Relaxed structures: TaW2MoGe8

One point defect at a time was put into TaW2MoGe8: Ge vacancy (site 2 of 8); Ge vacancy (site 5 of 8). The perfect cell has 24 atoms. Its lattice was held, and the atoms relaxed.

TaW2MoGe8 (Pm), relaxed in PBEsol (GPAW):
{"group": "Pm", "cell": {"a": 4.747, "b": 4.691, "c": 8.161, "beta": 90.77}, "sites": [["Ge", "1a", 0.0061, 0, 0.3309], ["Ge", "1a", 0.4935, 0, 0.1679], ["Ge", "1a", 0.5055, 0, 0.832], ["Ge", "1a", 0.9949, 0, 0.6693], ["Ge", "1b", 0.2451, 0.5, 0.9204], ["Ge", "1b", 0.2543, 0.5, 0.5802], ["Ge", "1b", 0.7432, 0.5, 0.4171], ["Ge", "1b", 0.7574, 0.5, 0.0823], ["Mo", "1a", 0.9987, 0, 0.0023], ["Ta", "1b", 0.7494, 0.5, 0.7499], ["W", "1a", 0.5016, 0, 0.4979], ["W", "1b", 0.2503, 0.5, 0.25]]}

A neutral Ge vacancy (site 2 of 8) in TaW2MoGe8 (Pm), 24-atom cell, relaxed in PBEsol (GPAW):
23
Lattice="-4.7467 4.6915 0.0183 -4.7467 -4.6915 0.0183 4.6684 0 8.1427" pbc="T T T"
Mo -9.417 0 0.09
Mo -4.822 0 0.053
Ge -5.897 -2.387 0.664
Ge -5.897 2.387 0.664
Ge -2.445 0 1.192
Ge -7.137 0 1.385
W -3.577 -2.342 2.078
W -3.577 2.342 2.078
Ge -0.017 0 2.714
Ge -4.702 0 2.771
Ge -1.251 -2.336 3.381
Ge -1.251 2.336 3.381
W -7.154 0 4.024
W -2.373 0 4.097
Ge -3.589 -2.36 4.778
Ge -3.589 2.36 4.778
Ge 0.04 0 5.54
Ge -5.046 0 5.614
Ta -1.249 -2.305 6.101
Ta -1.249 2.305 6.101
Ge -2.473 0 6.771
Ge 1.139 -2.242 7.506
Ge 1.139 2.242 7.506

A neutral Ge vacancy (site 5 of 8) in TaW2MoGe8 (Pm), 24-atom cell, relaxed in PBEsol (GPAW):
23
Lattice="-4.7467 4.6915 0.0183 -4.7467 -4.6915 0.0183 4.6684 0 8.1427" pbc="T T T"
Ge -5.913 -2.346 0.717
Ge -5.881 2.346 0.876
Ge -7.178 0.046 1.449
Ge -2.432 -0.046 1.431
W -3.653 -2.346 2.008
W -3.506 2.346 2.015
Ge -0.059 -0.146 2.728
Ge -4.806 0.146 2.746
Ge -1.188 2.346 3.421
W -2.408 0.075 4.13
W -2.408 4.617 4.13
Ge -3.365 -2.346 4.588
Ge -3.703 2.346 4.648
Ge -4.814 -0.006 5.442
Ge -0.067 0.006 5.423
Ta -1.268 2.346 6.119
Ta -1.238 -2.346 6.151
Ge -2.421 0 6.823
Ge 2.325 0 6.804
Ge 1.114 -2.346 7.491
Ge 1.074 2.346 7.468
Mo -0.094 0.001 8.141
Mo 4.653 -0.001 8.122
